Relaxed structures: Sr2Rh3Sb4

Films of Sr2Rh3Sb4 were cut with (001) or (110) faces. Each has the bulk's composition, and bare surfaces. Indices refer to the conventional cell of the ordered crystal (Fmmm). The in-plane lattice was held at the bulk's, and all atoms relaxed.

The (110) surface of Sr2Rh3Sb4 (Fmmm), 10.3 Å film, relaxed in r2SCAN:
36
Lattice="6.1111 0 0 0 13.498 0 0 0 22.3851" pbc="T T F"
Sb 3.192 5.365 6.029
Sb 3.192 8.133 6.029
Rh 2.057 0 7.172
Sr 4.623 1.94 7.245
Sr 4.623 11.558 7.245
Rh 1.708 6.749 7.723
Rh 4.616 6.749 7.784
Sb 0.129 4.792 8.144
Sb 0.129 8.706 8.144
Sb 1.645 1.93 8.733
Sb 1.645 11.568 8.733
Rh 0.095 0 9.703
Rh 3.206 0 9.772
Sr 3.179 4.982 9.978
Sr 3.179 8.516 9.978
Rh 0.143 6.749 10.086
Sb 4.717 1.963 10.661
Sb 4.717 11.535 10.661
Sb 0.173 4.786 11.725
Sb 0.173 8.712 11.725
Rh 4.747 0 12.299
Sr 1.712 1.767 12.407
Sr 1.712 11.731 12.407
Rh 1.685 6.749 12.613
Rh 4.796 6.749 12.682
Sb 3.245 4.819 13.652
Sb 3.245 8.679 13.652
Sb 4.761 1.957 14.241
Sb 4.761 11.541 14.241
Rh 0.274 0 14.601
Rh 3.183 0 14.662
Sr 0.268 4.809 15.14
Sr 0.268 8.689 15.14
Rh 2.833 6.749 15.214
Sb 1.698 1.384 16.356
Sb 1.698 12.114 16.356

The (110) surface of Sr2Rh3Sb4 (Fmmm), 10.3 Å film, relaxed in PBEsol:
36
Lattice="6.0176 0 0 0 13.2744 0 0 0 22.3851" pbc="T T F"
Sb 3.104 5.24 6.12
Sb 3.104 8.035 6.12
Rh 1.914 0 7.235
Sr 4.552 1.864 7.258
Sr 4.552 11.41 7.258
Rh 1.637 6.637 7.793
Rh 4.518 6.637 7.847
Sb 0.089 4.666 8.213
Sb 0.089 8.608 8.213
Sb 1.638 1.959 8.778
Sb 1.638 11.315 8.778
Rh 0.116 0 9.697
Rh 3.177 0 9.768
Sr 3.102 4.915 10.019
Sr 3.102 8.359 10.019
Rh 0.099 6.637 10.135
Sb 4.669 1.986 10.639
Sb 4.669 11.289 10.639
Sb 0.147 4.652 11.746
Sb 0.147 8.623 11.746
Rh 4.717 0 12.25
Sr 1.713 1.722 12.366
Sr 1.713 11.552 12.366
Rh 1.639 6.637 12.617
Rh 4.7 6.637 12.688
Sb 3.178 4.678 13.607
Sb 3.178 8.597 13.607
Sb 4.727 1.971 14.172
Sb 4.727 11.304 14.172
Rh 0.298 0 14.538
Rh 3.179 0 14.592
Sr 0.264 4.773 15.128
Rh 2.901 6.637 15.15
Sr 0.264 8.501 15.128
Sb 1.712 1.397 16.266
Sb 1.712 11.877 16.266
